Relaxed structures: CoNiCu2

The amount of Fe in CoNiCu2 was varied, by putting it in place of one Co atom in cells of 32 and 20 atoms. In each cell the atoms and the lattice relaxed.

Fe substituting for Co in CoNiCu2 (I-4m2), 12.5% Fe, spin-polarized, relaxed in PBEsol (VASP):
{"group": "I-4m2", "cell": {"a": 7.066, "c": 13.951}, "sites": [["Co", "2b", 0, 0, 0.5], ["Co", "4f", 0, 0.5, 0.0002], ["Co", "8h", 0.2498, 0.2502, 0.75], ["Cu", "2c", 0, 0.5, 0.25], ["Cu", "2d", 0, 0.5, 0.75], ["Cu", "4e", 0, 0, 0.2497], ["Cu", "8g", 0.2488, 0.2488, 0.5], ["Cu", "8i", 0, 0.25, 0.6252], ["Cu", "8i", 0, 0.2513, 0.1254], ["Fe", "2a", 0, 0, 0], ["Ni", "8i", 0, 0.2497, 0.3747], ["Ni", "8i", 0, 0.2502, 0.8754]]}

Fe substituting for Co in CoNiCu2 (I-4m2), 20% Fe, spin-polarized, relaxed in PBEsol (VASP):
{"group": "I-4", "cell": {"a": 7.908, "c": 6.973}, "sites": [["Co", "8g", 0.1009, 0.2003, 0.75], ["Cu", "2a", 0, 0, 0], ["Cu", "2d", 0, 0.5, 0.75], ["Cu", "8g", 0.0999, 0.1986, 0.2497], ["Cu", "8g", 0.1004, 0.7011, 0.5009], ["Fe", "2c", 0, 0.5, 0.25], ["Ni", "2b", 0, 0, 0.5], ["Ni", "8g", 0.0998, 0.6996, 0.0006]]}
